LiAsVO4 (Cmcm)

The starting structure is that of LiNiPO4 (Cmcm), with Ni replaced by V, and P replaced by As.

Method
VASP relaxed the atoms and the lattice in PBE+U, with PBE PAW potentials (Li_sv, O, V_pv, As), a 520 eV cutoff, Gaussian smearing of 0.05 eV, U = 3.25 eV on V d and 4×4×3 k-points along the computed cell's own vectors. r2SCAN was run once at that geometry, with no U, from the same starting spins. The spins are collinear and spin–orbit coupling is left out, so no moment has an orbital part. An atom's moment is the part within a sphere round it, so the atoms' moments needn't add up to the cell's. In a test, such moments on V to Ni lay typically 0.2 to 0.4 μB from measured ordered moments. In a test, a search of spin orders like the one below ended with antiparallel spins for three in four known antiferromagnets, and with parallel ones for seven in eight ferromagnets.

Computing times, on virtual CPUs of a shared Intel Xeon server
Method | k-points | Work | Runs | Total CPU time
PBE+U (VASP) | 4×4×3 | 1 cell of 28 atoms, relaxed | 9 | 3.3 h
r2SCAN (VASP) | 4×4×3 | 1 cell of 28 atoms, fixed geometry | 1 | 51 min
A total includes any relaxation, mostly from another method's geometry, and further runs for band edges, spin states, other properties or references, whose cells and meshes can differ.

The PBE+U formation energy is against the pure elements, each relaxed by the same method but with no U on V. It includes the fitted corrections of Wang et al. (2021) that the Materials Project uses: −0.687 eV for each O and −1.700 eV for each V. In a test on known compounds, such values lay typically 0.05 eV per atom from measured enthalpies, and over 0.18 in one case of ten. It doesn't show whether the crystal is stable against other compounds.

Results
Net spin moment of the 28-atom cell: PBE+U gives 0.00 μB, r2SCAN gives 0.00 μB
Formation energy: PBE+U gives −2.102 eV/atom
Volume: PBE+U gives 11.46 Å³ per atom

In PBE+U the state given has antiparallel spins that cancel, and a gap at the computed k-points. Its spins started with sizes of 3 μB on V. The cell was doubled to hold this order. The crystal was first relaxed from a start with parallel spins, and two other patterns of signs were then tried at that geometry. The lower lay 61 meV per atom of V below the first state, so it was relaxed in its turn and is the one given. The first had parallel spins, with a net moment of 12.00 μB for this cell. An order that wasn't tried may lie lower. The relaxation kept the symmetry of the atoms and their starting spins. Any distortions of under 0.02 Å were then averaged out.

Structure
The crystal is orthorhombic (Cmcm). Its 28-atom cell in JSON:
{"lattice_angstrom": [[5.7837, 0.0, 0.0], [0.0, 0.0, 6.2718], [0.0, -8.8478, 0.0]], "species": ["Li", "Li", "Li", "Li", "O", "O", "O", "O", "O", "O", "O", "O", "O", "O", "O", "O", "O", "O", "O", "O", "V", "V", "V", "V", "As", "As", "As", "As"], "fractional": [[0.5, 0.25, 0.3412], [0.5, 0.75, 0.6588], [0.0, 0.25, 0.8412], [0.0, 0.75, 0.1588], [0.5, 0.4757, 0.7571], [0.5, 0.0243, 0.7571], [0.5, 0.9757, 0.2429], [0.5, 0.5243, 0.2429], [0.2322, 0.25, 0.021], [0.7678, 0.25, 0.021], [0.2322, 0.75, 0.979], [0.7678, 0.75, 0.979], [0.0, 0.4757, 0.2571], [0.0, 0.0243, 0.2571], [0.0, 0.9757, 0.7429], [0.0, 0.5243, 0.7429], [0.7322, 0.25, 0.521], [0.2678, 0.25, 0.521], [0.7322, 0.75, 0.479], [0.2678, 0.75, 0.479], [0.5, 0.5, 0.0], [0.5, 0.0, 0.0], [0.0, 0.5, 0.5], [0.0, 0.0, 0.5], [0.5, 0.25, 0.6496], [0.5, 0.75, 0.3504], [0.0, 0.25, 0.1496], [0.0, 0.75, 0.8504]]}

Spin moments in μB, in the same order of atoms:
PBE+U: 0.00 0.00 0.00 0.00 −0.01 0.01 0.01 −0.01 0.00 0.00 0.00 0.00 0.01 −0.01 −0.01 0.01 0.00 0.00 0.00 0.00 2.68 −2.68 −2.68 2.68 0.00 0.00 0.00 0.00
r2SCAN: 0.00 0.00 0.00 0.00 0.00 0.00 0.00 0.00 0.00 0.00 0.00 0.00 0.00 0.00 0.00 0.00 0.00 0.00 0.00 0.00 2.59 −2.59 −2.59 2.59 0.00 0.00 0.00 0.00